YRuRhSn (F-43m)

The starting structure is a calculated one from the Alexandria database (agm001308007).

We optimised the atoms and lattice with plane-wave r2SCAN in VASP, keeping the symmetry. We then ran the hybrid HSE06 (VASP) on the result. For comparison we relaxed it with PBEsol (GPAW) and the machine-learned potential PET-MAD-S 1.6.

Computing times, on virtual CPUs of a shared Intel Xeon server
Method | k-points | One run
r2SCAN (VASP) | 10×10×10 | not given
r2SCAN (GPAW) | 10×10×10 | 3.1 min on 2 CPUs
PBEsol (GPAW) | 10×10×10 | 44 s on 2 CPUs
OFR2 (VASP) | 10×10×10 | not given
rMGGAC (VASP) | 10×10×10 | not given
HSE06 (VASP) | 10×10×10 | not given
PET-MAD-S 1.6 | n/a | under 1 s on 1 CPU
One run is the wall time to compute the 4-atom cell from scratch, at fixed geometry with those k-points, plus any analysis of its bands, orbitals and charges, which differs between methods. HSE06 (VASP) takes its exact exchange from every second k-point along each axis.

HSE06 tends to make a metal's bands too wide and its moments too large, so a GGA is often nearer to measurement. The density of states is a broadened average over interpolated bands, and can be 20% or more from the value at the Fermi level itself.

The crystal is cubic (F-43m). Its primitive cell in JSON:
{"lattice_angstrom": [[0.0, 3.2903, 3.2903], [3.2903, 0.0, 3.2903], [3.2903, 3.2903, 0.0]], "species": ["Y", "Ru", "Rh", "Sn"], "fractional": [[0.0, 0.0, 0.0], [0.75, 0.75, 0.75], [0.25, 0.25, 0.25], [0.5, 0.5, 0.5]]}

At 0 K, PBEsol finds no imaginary vibration at the zone centre.

Property | r2SCAN | HSE06 | PBEsol | PET-MAD-S 1.6
Formation energy (eV/atom) | −0.650 | n/a | −0.623 | −0.620
Volume per atom (Å³) | 17.81 | n/a | 17.40 | 17.79
Bulk modulus (GPa) | n/a | n/a | 162 | 146
Density of states at E_F (states/eV per atom) | 0.14 | 0.08 | 0.14 | n/a
Shear modulus (GPa) | n/a | n/a | 79 | 70
Debye temperature from elasticity (K) | n/a | n/a | 364 | 344
Highest phonon at Γ (cm⁻¹) | n/a | n/a | 206 | 202

It has no band gap in r2SCAN, and the states at the Fermi level are mainly Ru d and Rh d. It has none in HSE06 either.